Relaxed structures from a DFT study of interstitial Na in BP (F-43m)

They can include metastable forms, forms that only their symmetry keeps from distorting, and reference structures, such as a clean host or a free molecule. Many lattices were held, and may come from another functional.

A supercell with the defect (32 B, 1 Na and 32 P atoms, charge +1), relaxed in r2SCAN:
65
Lattice="0 9.0641 0 -9.0641 0 0 0 0 9.0641" pbc="T T T"
B -2.294 2.281 0.014
B -4.522 4.542 0
B -0.015 4.56 0.015
B -6.784 6.77 0.014
B -2.276 6.788 0
B -4.504 9.049 0.015
B -6.724 2.34 0.074
B -0.073 8.991 0.073
P -3.399 1.133 1.147
P -1.134 3.4 1.134
P -7.931 5.665 1.147
P -3.399 5.665 1.133
P -5.664 7.93 1.134
P -7.931 1.133 1.241
P -5.628 3.437 1.17
P -1.17 7.894 1.17
B -2.276 0 2.276
B -4.522 2.266 2.276
B -0.015 2.281 2.294
B -6.798 4.542 2.276
B -2.267 4.533 2.266
B -4.532 6.798 2.266
B 0 6.788 2.276
B -6.784 9.05 2.294
P -5.651 1.133 3.399
P -1.148 1.133 3.399
P -7.931 3.414 3.399
P -3.399 3.4 3.399
P -5.665 5.665 3.399
P -1.134 5.665 3.399
P -7.931 7.917 3.399
P -3.399 7.931 3.399
B -4.522 0 4.522
B -6.784 2.281 4.504
B -2.276 2.266 4.522
B -4.532 4.533 4.531
B 0 4.542 4.522
B -6.798 6.788 4.522
B -2.267 6.798 4.531
B -0.015 9.049 4.504
P -7.931 1.133 5.557
P -1.17 3.436 5.628
P -5.628 7.894 5.627
P -3.399 1.133 5.65
P -5.664 3.4 5.664
P -7.931 5.665 5.65
P -3.399 5.665 5.664
P -1.134 7.93 5.664
B -0.073 2.339 6.725
B -6.725 8.991 6.724
B -4.504 2.281 6.783
B -2.276 4.542 6.798
B -6.784 4.56 6.783
B -4.522 6.788 6.798
B -0.015 6.77 6.783
B -2.294 9.05 6.783
Na -7.928 1.134 7.931
P -5.556 1.133 7.931
P -1.241 1.133 7.931
P -3.399 3.414 7.931
P -7.931 3.508 7.931
P -5.651 5.665 7.931
P -1.148 5.665 7.931
P -7.931 7.823 7.931
P -3.399 7.917 7.931

A supercell with the defect (108 B, 1 Na and 108 P atoms, charge +1), relaxed in r2SCAN:
217
Lattice="0 13.5962 0 -13.5962 0 0 0 0 13.5962" pbc="T T T"
B -6.793 2.268 0.002
B -2.303 2.283 0.017
B -9.047 4.549 0
B -4.539 4.54 0.001
B -0.016 4.569 0.016
B -11.328 6.804 0.002
B -6.793 6.803 0
B -2.274 6.805 0.001
B -9.056 9.058 0.001
B -4.537 9.06 0
B -0.002 9.059 0.002
B -11.314 11.293 0.017
B -6.791 11.322 0.001
B -2.283 11.313 0
B -9.027 13.58 0.016
B -4.537 13.594 0.002
B -11.254 2.343 0.075
B -0.078 13.518 0.078
P -7.915 1.134 1.145
P -3.416 1.131 1.146
P -5.665 3.402 1.136
P -1.137 3.402 1.136
P -12.462 5.681 1.145
P -7.921 5.675 1.136
P -3.402 5.667 1.134
P -10.194 7.931 1.136
P -5.665 7.931 1.135
P -1.137 7.93 1.136
P -12.465 10.18 1.146
P -7.929 10.194 1.134
P -3.41 10.186 1.137
P -10.194 12.46 1.136
P -5.666 12.46 1.136
P -12.464 1.132 1.248
P -10.154 3.442 1.176
P -1.178 12.419 1.178
B -2.283 0 2.283
B -9.047 2.267 2.282
B -4.539 2.268 2.274
B -0.017 2.283 2.303
B -11.33 4.549 2.282
B -6.795 4.535 2.268
B -2.269 4.535 2.268
B -9.061 6.801 2.268
B -4.533 6.799 2.268
B -0.002 6.805 2.274
B -11.328 9.058 2.274
B -6.797 9.064 2.268
B -2.269 9.062 2.269
B -9.061 11.328 2.268
B -4.535 11.328 2.269
B -0.001 11.313 2.283
B -11.314 13.58 2.303
B -6.791 13.595 2.274
P -10.185 1.134 3.415
P -5.665 1.133 3.406
P -1.146 1.131 3.416
P -12.462 3.411 3.415
P -7.921 3.402 3.409
P -3.402 3.4 3.402
P -10.194 5.675 3.409
P -5.664 5.667 3.401
P -1.135 5.667 3.402
P -12.464 7.931 3.406
P -7.93 7.932 3.401
P -3.401 7.93 3.401
P -10.196 10.194 3.402
P -5.667 10.195 3.401
P -1.137 10.186 3.41
P -12.465 12.45 3.416
P -7.929 12.462 3.402
P -3.41 12.46 3.41
B -4.537 -0.001 4.536
B -11.328 2.268 4.537
B -6.793 2.267 4.536
B -2.274 2.268 4.539
B -9.061 4.535 4.534
B -4.533 4.534 4.533
B -0.002 4.54 4.538
B -11.329 6.803 4.536
B -6.797 6.799 4.532
B -2.268 6.799 4.533
B -9.062 9.064 4.533
B -4.533 9.064 4.532
B -0.001 9.06 4.536
B -11.328 11.322 4.539
B -6.797 11.329 4.533
B -2.269 11.328 4.534
B -9.056 13.595 4.538
B -0.002 13.594 4.537
P -12.463 1.133 5.665
P -7.924 1.133 5.665
P -3.406 1.133 5.665
P -10.194 3.402 5.665
P -5.665 3.401 5.665
P -1.136 3.402 5.665
P -12.463 5.672 5.665
P -7.929 5.667 5.666
P -3.401 5.667 5.664
P -10.196 7.931 5.665
P -5.665 7.931 5.665
P -1.135 7.931 5.665
P -12.464 10.19 5.665
P -7.93 10.195 5.664
P -3.401 10.195 5.666
P -10.194 12.46 5.665
P -5.665 12.461 5.665
P -1.137 12.46 5.666
B -6.793 0 6.793
B -9.056 2.268 6.791
B -4.536 2.267 6.793
B -0.002 2.268 6.792
B -11.328 4.541 6.791
B -6.797 4.534 6.797
B -2.268 4.535 6.795
B -9.062 6.799 6.797
B -4.532 6.799 6.797
B 0 6.803 6.793
B -11.329 9.06 6.793
B -6.797 9.064 6.797
B -2.268 9.064 6.797
B -9.061 11.328 6.795
B -4.533 11.329 6.797
B -0.002 11.322 6.791
B -11.328 13.594 6.792
B -2.274 13.595 6.791
P -10.185 1.132 7.915
P -5.665 1.133 7.924
P -1.145 1.134 7.915
P -12.464 3.411 7.915
P -7.928 3.4 7.928
P -3.409 3.402 7.921
P -10.196 5.668 7.928
P -5.666 5.667 7.929
P -1.136 5.675 7.921
P -12.463 7.931 7.924
P -7.929 7.93 7.929
P -3.401 7.932 7.929
P -10.194 10.187 7.921
P -5.664 10.195 7.929
P -1.135 10.194 7.929
P -12.462 12.451 7.915
P -7.921 12.46 7.921
P -3.402 12.462 7.929
B -9.047 0 9.047
B -11.313 2.283 9.027
B -2.282 2.267 9.047
B 0 4.549 9.047
B -11.33 11.314 9.047
B -0.016 13.58 9.027
B -6.791 2.268 9.056
B -9.061 4.536 9.061
B -4.534 4.535 9.061
B -11.328 6.805 9.056
B -6.797 6.799 9.062
B -2.268 6.801 9.061
B -9.061 9.062 9.061
B -4.533 9.064 9.062
B -0.002 9.058 9.056
B -6.795 11.328 9.061
B -2.269 11.328 9.061
B -4.539 13.595 9.056
P -12.463 1.134 10.083
P -7.915 1.132 10.185
P -3.416 1.134 10.185
P -10.193 3.403 10.193
P -5.665 3.402 10.194
P -1.176 3.442 10.154
P -12.464 5.681 10.185
P -7.928 5.668 10.196
P -3.409 5.675 10.194
P -10.194 7.931 10.194
P -5.665 7.931 10.195
P -1.136 7.931 10.194
P -12.462 10.181 10.185
P -7.921 10.187 10.194
P -3.402 10.194 10.196
P -10.154 12.42 10.154
P -5.665 12.46 10.194
P -1.137 12.46 10.194
B -9.027 2.283 11.313
B -4.537 2.268 11.328
B -0.075 2.342 11.254
B -6.791 4.541 11.328
B -2.282 4.549 11.33
B -11.313 4.569 11.313
B -9.056 6.805 11.328
B -4.536 6.803 11.329
B -0.002 6.804 11.328
B -11.328 9.059 11.328
B -6.793 9.06 11.329
B -2.274 9.058 11.328
B -9.047 11.314 11.329
B -4.539 11.322 11.328
B -0.017 11.293 11.313
B -11.254 13.521 11.253
B -6.793 13.594 11.328
B -2.303 13.58 11.313
Na -12.465 1.131 12.465
P -10.083 1.134 12.462
P -5.665 1.133 12.463
P -1.248 1.132 12.464
P -7.915 3.411 12.464
P -3.416 3.411 12.462
P -12.463 3.513 12.463
P -10.185 5.681 12.464
P -5.665 5.672 12.463
P -1.145 5.681 12.462
P -12.463 7.931 12.463
P -7.924 7.931 12.463
P -3.406 7.931 12.463
P -10.185 10.181 12.462
P -5.665 10.19 12.463
P -1.146 10.18 12.465
P -12.464 12.348 12.464
P -7.915 12.451 12.462
P -3.416 12.45 12.465

A supercell with the defect (32 B, 1 Na and 32 P atoms, charge +1), relaxed in HSE06 with r2SCAN's correction to the forces for the k-mesh:
65
Lattice="0 9.0329 0 -9.0329 0 0 0 0 9.0329" pbc="T T T"
B -2.285 2.275 0.013
B -0.014 4.546 0.014
B -6.758 6.748 0.014
B -4.487 9.019 0.014
B -6.701 2.332 0.07
B -0.071 8.962 0.07
P -3.389 1.128 1.145
P -1.132 3.387 1.131
P -7.905 5.644 1.145
P -3.389 5.644 1.131
P -5.646 7.901 1.131
P -7.905 1.128 1.239
P -5.609 3.424 1.168
P -1.168 7.865 1.168
B -2.267 0.001 2.266
B -4.505 2.26 2.266
B -0.014 2.275 2.285
B -6.774 4.528 2.266
B -2.258 4.518 2.257
B -9.032 6.766 2.266
B -4.515 6.776 2.257
B -6.758 9.019 2.285
P -5.633 1.128 3.388
P -1.145 1.128 3.388
P -7.905 3.401 3.388
P -3.389 3.387 3.388
P -5.647 5.644 3.388
P -1.131 5.644 3.388
P -7.905 7.888 3.388
P -3.389 7.902 3.388
B -4.505 0.001 4.505
B -6.758 2.275 4.487
B -2.267 2.26 4.505
B -9.032 4.528 4.505
B -4.515 4.518 4.514
B -6.774 6.766 4.505
B -2.258 6.776 4.514
B -0.014 9.019 4.487
P -7.905 1.128 5.538
P -3.389 1.128 5.632
P -5.646 3.387 5.646
P -1.168 3.424 5.609
P -7.905 5.644 5.632
P -3.389 5.644 5.646
P -5.609 7.865 5.609
P -1.132 7.901 5.645
B -0.07 2.332 6.701
B -6.701 8.962 6.701
B -4.487 2.275 6.758
B -6.758 4.546 6.758
B -2.267 4.528 6.773
B -0.014 6.748 6.758
B -4.506 6.766 6.773
B -2.285 9.019 6.758
Na -7.903 1.129 7.904
P -5.538 1.128 7.905
P -1.239 1.128 7.905
P -3.389 3.401 7.905
P -7.905 3.494 7.905
P -5.633 5.644 7.905
P -1.145 5.644 7.905
P -7.905 7.794 7.905
P -3.389 7.888 7.905
B -4.505 4.528 9.031
B -2.267 6.766 9.031

A supercell with the defect (32 B, 1 Na and 32 P atoms, charge +1), relaxed in PBEsol with r2SCAN's correction to the forces for the k-mesh:
65
Lattice="0 9.0421 0 -9.0421 0 0 0 0 9.0421" pbc="T T T"
B -2.288 2.278 0.014
B -0.015 4.551 0.014
B -6.765 6.754 0.014
B -4.491 9.028 0.014
B -6.707 2.336 0.072
B -0.073 8.97 0.072
P -3.392 1.129 1.146
P -1.133 3.391 1.133
P -7.913 5.65 1.146
P -3.392 5.65 1.132
P -5.652 7.909 1.133
P -7.913 1.129 1.242
P -5.614 3.429 1.17
P -1.171 7.871 1.171
B -2.269 0.001 2.269
B -4.51 2.262 2.269
B -0.015 2.278 2.288
B -6.781 4.533 2.269
B -2.26 4.523 2.259
B -9.041 6.773 2.269
B -4.519 6.782 2.259
B -6.765 9.028 2.288
P -5.638 1.129 3.392
P -1.147 1.129 3.392
P -7.913 3.404 3.392
P -3.392 3.39 3.392
P -1.133 5.65 3.392
P -5.652 5.65 3.392
P -7.914 7.896 3.392
P -3.392 7.91 3.392
B -4.51 0.002 4.509
B -6.765 2.278 4.491
B -2.269 2.262 4.509
B -9.041 4.533 4.509
B -4.519 4.523 4.519
B -6.781 6.773 4.509
B -2.26 6.782 4.519
B -0.015 9.028 4.491
P -7.913 1.129 5.542
P -3.392 1.129 5.637
P -1.171 3.429 5.613
P -7.913 5.65 5.637
P -5.614 7.871 5.613
P -5.652 3.391 5.651
P -3.392 5.65 5.652
P -1.133 7.909 5.651
B -0.072 2.335 6.707
B -6.707 8.97 6.706
B -4.491 2.278 6.764
B -2.269 4.533 6.78
B -6.765 4.551 6.764
B -4.51 6.773 6.78
B -0.015 6.754 6.764
B -2.288 9.028 6.764
Na -7.911 1.13 7.912
P -5.542 1.129 7.913
P -1.242 1.129 7.913
P -3.392 3.404 7.913
P -7.913 3.5 7.913
P -1.147 5.65 7.913
P -5.638 5.65 7.913
P -7.914 7.8 7.913
P -3.392 7.896 7.913
B -4.51 4.533 9.04
B -2.269 6.773 9.04
